Relaxed structures: Pb2TiSnO6

Shear strain was applied to Pb2TiSnO6 between [100] and [001]. The strain is the decrease of the right angle between them, in hundredths of a radian. Indices refer to the conventional cell of the ordered crystal (Pmm2). On the tetragonal axes of the simpler crystal in which Ti and Sn aren't told apart, [001] is of the type <001> and [100] is of the type <100>. Only the atoms relaxed in the strained cells.

Pb2TiSnO6 (Pmm2), +1.12% shear strain between [100] and [001], relaxed in PBEsol (VASP):
{"group": "Pm", "cell": {"a": 3.998, "b": 7.935, "c": 4.146, "beta": 90.64}, "sites": [["O", "1a", 0.4777, 0, 0.9639], ["O", "1a", 0.9964, 0, 0.5088], ["O", "1b", 0.4889, 0.5, 0.993], ["O", "1b", 0.9908, 0.5, 0.4985], ["O", "2c", 0.4844, 0.2592, 0.5009], ["Pb", "2c", 0.0294, 0.2571, 0.8906], ["Sn", "1a", 0.4993, 0, 0.4487], ["Ti", "1b", 0.5192, 0.5, 0.4238]]}

Pb2TiSnO6 (Pmm2), +2.25% shear strain between [100] and [001], relaxed in PBEsol (VASP):
{"group": "Pm", "cell": {"a": 3.998, "b": 7.935, "c": 4.146, "beta": 91.29}, "sites": [["O", "1a", 0.4763, 0, 0.9641], ["O", "1a", 0.9958, 0, 0.5076], ["O", "1b", 0.4864, 0.5, 0.9923], ["O", "1b", 0.9892, 0.5, 0.4978], ["O", "2c", 0.4811, 0.2593, 0.5], ["Pb", "2c", 0.0354, 0.2571, 0.892], ["Sn", "1a", 0.4987, 0, 0.4496], ["Ti", "1b", 0.5208, 0.5, 0.4242]]}

Pb2TiSnO6 (Pmm2), +3.38% shear strain between [100] and [001], relaxed in PBEsol (VASP):
{"group": "Pm", "cell": {"a": 3.998, "b": 7.935, "c": 4.146, "beta": 91.94}, "sites": [["O", "1a", 0.4762, 0, 0.9644], ["O", "1a", 0.9954, 0, 0.5063], ["O", "1b", 0.4846, 0.5, 0.9919], ["O", "1b", 0.988, 0.5, 0.4974], ["O", "2c", 0.4785, 0.2593, 0.4993], ["Pb", "2c", 0.0396, 0.257, 0.893], ["Sn", "1a", 0.498, 0, 0.4504], ["Ti", "1b", 0.5215, 0.5, 0.4246]]}
